Computed properties of Ca3Ga2Sb4 (C2/c)

This crystal was modelled from Ca3Ga2P4 (C2/c) by replacing P by Sb.

Structure relaxed by r2SCAN in our DFT code. Relaxed separately: the hybrid HSE06 (our DFT code), PBEsol (our DFT code) and the machine-learned potential MACE-MPA-0.

Computing times, on virtual CPUs of a shared AMD EPYC server
Method | k-points | One run
r2SCAN (our DFT code) | 3×3×3 | 1.8 min on 2 CPUs
PBEsol (our DFT code) | 3×3×3 | 79 s on 1 CPU
r2SCAN+SOC (our DFT code) | 3×3×3 | 61 s on 6 CPUs
r2SCAN0 (our DFT code) | 3×3×3 | 95 s on 6 CPUs
HSE06 (our DFT code) | 3×3×3 | 84 s on 4 CPUs
MACE-MPA-0 | n/a | under 1 s on 1 CPU
One run is the wall time to compute the 18-atom cell from scratch, at fixed geometry with those k-points, plus any analysis of its bands, orbitals and charges, which differs between methods. Semilocal runs correct the energies, forces and stresses of r2SCAN0 (our DFT code) and HSE06 (our DFT code) for a coarse k-mesh, and a single run's time leaves them out.

Spin-orbit coupling is left out of the properties listed below, though the crystal holds Sb. The HSE06 k-mesh is coarse, which can put its gap about 0.05 eV off.

Monoclinic, C2/c (No. 15), with a = 13.850 Å, b = 10.921 Å, c = 7.098 Å, β = 92.7°
Sb 8f (0.1113, 0.3291, 0.486), 8f (0.3509, 0.4065, 0.061)
Ca 4e (0, 0.1040, 1/4), 8f (0.1234, 0.3777, 0.002)
Ga 8f (0.2035, 0.1181, 0.591)

Ga has 4 Sb at 2.63 to 2.72 Å.

At 0 K, PBEsol finds no imaginary vibration at the zone centre.

Property | r2SCAN | HSE06 | PBEsol | MACE-MPA-0
Band gap (eV) | 0.15 | 0.32 | 0.00 | n/a
Formation energy (eV/atom) | −0.775 | −0.734 | −0.634 | −0.643
Volume per atom (Å³) | 29.79 | 29.84 | 28.75 | 30.03
Bulk modulus (GPa) | n/a | n/a | 39 | 34
Harmonic-mean electron mass (m_e) | n/a | 0.328 | n/a | n/a
Harmonic-mean hole mass (m_e) | n/a | 0.20 | n/a | n/a
Shear modulus (GPa) | n/a | n/a | 20 | 18
Debye temperature from elasticity (K) | n/a | n/a | 220 | 213
Highest TO phonon at Γ (cm⁻¹) | n/a | n/a | 220 | 205

MS1 in the program VASP has no result, as its relaxation didn't settle in 14 steps.